Relaxed structures: HfZr3O8

The amount of F in HfZr3O8 was varied, by putting it in place of one O atom (site 1 of 6) in cells of 48, 24 and 12 atoms. In each cell the atoms and the lattice relaxed.

F substituting for O (site 1 of 6) in HfZr3O8 (Pmm2), 3.12% F, relaxed in PBE:
{"group": "Fmm2", "cell": {"a": 14.478, "b": 14.559, "c": 10.51}, "sites": [["F", "4a", 0, 0, 0.1636], ["Hf", "16e", 0.1247, 0.2496, 0.2484], ["O", "4a", 0, 0, 0.4034], ["O", "4a", 0, 0, 0.6535], ["O", "4a", 0, 0, 0.9107], ["O", "8b", 0.25, 0.25, 0.1513], ["O", "8b", 0.25, 0.25, 0.4011], ["O", "8c", 0, 0.2429, 0.1503], ["O", "8c", 0, 0.2473, 0.3977], ["O", "8d", 0.2427, 0, 0.6512], ["O", "8d", 0.2493, 0, 0.9005], ["O", "16e", 0.1226, 0.127, 0.8471], ["O", "16e", 0.123, 0.1302, 0.598], ["O", "16e", 0.1251, 0.1186, 0.0976], ["O", "16e", 0.1274, 0.1253, 0.3473], ["Zr", "8c", 0, 0.1232, 0.498], ["Zr", "8c", 0, 0.1311, 0.9965], ["Zr", "8d", 0.1214, 0, 0.756], ["Zr", "8d", 0.1375, 0, 0.254], ["Zr", "16e", 0.2484, 0.1265, 0.5005]]}

F substituting for O (site 1 of 6) in HfZr3O8 (Pmm2), 6.25% F, relaxed in PBE:
24
Lattice="-3.4452 -0.0601 -5.206 3.4455 -0.06 -5.2063 -0.0001 -7.7563 -0.084" pbc="T T T"
O -0.013 -4.39 -8.773
F -0.014 -0.553 -8.732
Hf -1.729 -3.722 -7.776
Hf 1.702 -3.722 -7.776
Zr 1.8 -7.559 -7.741
O -1.763 -5.658 -6.805
O 1.736 -5.658 -6.805
O -1.721 -1.818 -6.841
O 1.694 -1.818 -6.841
O -0.014 -7.617 -6.344
O -0.014 -3.742 -6.257
Zr -0.014 -5.653 -5.285
Zr -0.013 -1.77 -5.281
O -1.772 -6.338 -4.299
O 1.745 -6.336 -4.299
O -1.775 -2.394 -4.3
O 1.748 -2.396 -4.301
O -0.014 -4.316 -3.575
O -0.013 -0.52 -3.526
Zr 1.619 -7.499 -2.534
O -0.014 -7.587 -1.058
O -0.014 -3.666 -1.086
Zr -0.014 -1.803 -0.153
Zr -0.014 -5.549 -0.086

F substituting for O (site 1 of 6) in HfZr3O8 (Pmm2), 12.5% F, spin-polarized, relaxed in PBE:
12
Lattice="-3.5965 0 0 0 0 -5.2418 0 -7.3051 0" pbc="T T T"
O -1.798 -5.6 -4.082
O -1.798 -1.705 -4.082
O 0 -3.653 -3.838
F 0 0 -3.575
Hf -1.798 -3.653 -2.723
Zr -1.798 0 -2.397
O -1.798 -5.437 -1.513
O -1.798 -1.868 -1.513
O 0 -3.653 -1.342
O 0 0 -1.03
Zr 0 -5.32 -0.056
Zr 0 -1.985 -0.056
